Computed properties of Nb2Ni2In (P4/mbm)

Nb2Ni2In was derived from Nb2Co2In (P4/mbm) by replacing Co by Ni.

VASP relaxed the cell in r2SCAN, with PBE PAW potentials (Ni, Nb_sv, In_d), a 450 eV cutoff, Gaussian smearing of 0.1 eV. A copy was also relaxed with PBEsol (VASP), the machine-learned potential MACE-MPA-0 and BEEF-vdW (VASP).

Computing times, on virtual CPUs of a shared Intel Xeon server
Method | k-points | One run
r2SCAN (VASP) | 5×5×11 | 4.6 min on 4 CPUs
PBEsol (VASP) | 5×5×11 | 3.2 min on 1 CPU
BEEF-vdW (VASP) | 5×5×11 | 2.5 min on 2 CPUs
MACE-MPA-0 | n/a | under 1 s on 1 CPU
One run is the wall time to compute the 10-atom cell from scratch, at fixed geometry with those k-points, plus any analysis of its bands, orbitals and charges, which differs between methods.

A machine-learned potential finds that this structure, once disturbed, distorts and gains at least 46 meV per atom. The properties listed below are for a state with no moment on Ni. BEEF-vdW is a GGA with nonlocal correlation for dispersion forces, fitted with surface chemistry in mind. The density of states is a broadened average over interpolated bands, and can be 20% or more from the value at the Fermi level itself.

Property | Method and value
Formation energy (eV/atom) | r2SCAN gives −0.179, PBEsol gives −0.179, MACE-MPA-0 gives −0.179, BEEF-vdW gives −0.121
Volume per atom (Å³) | r2SCAN gives 15.44, PBEsol gives 15.15, MACE-MPA-0 gives 15.75, BEEF-vdW gives 15.90
Bulk modulus (GPa) | MACE-MPA-0 gives 168
Density of states at E_F (states/eV per atom) | r2SCAN gives 0.77, PBEsol gives 0.87, BEEF-vdW gives 0.92

It has no band gap in r2SCAN, and the states at the Fermi level are mainly Nb d and Ni d.

At 0 K, MACE-MPA-0 finds it unstable, with imaginary vibration in a supercell of 20 atoms (down to 115i cm⁻¹).

data_Nb2Ni2In
_symmetry_space_group_name_H-M 'P4/mbm'
_symmetry_Int_Tables_number 127
_cell_length_a 6.933
_cell_length_b 6.933
_cell_length_c 3.212
_cell_angle_alpha 90
_cell_angle_beta 90
_cell_angle_gamma 90
loop_
_atom_site_label
_atom_site_fract_x
_atom_site_fract_y
_atom_site_fract_z
Ni1 0.123 0.377 0.5
Nb1 0.3292 0.1708 0
In1 0 0 0.5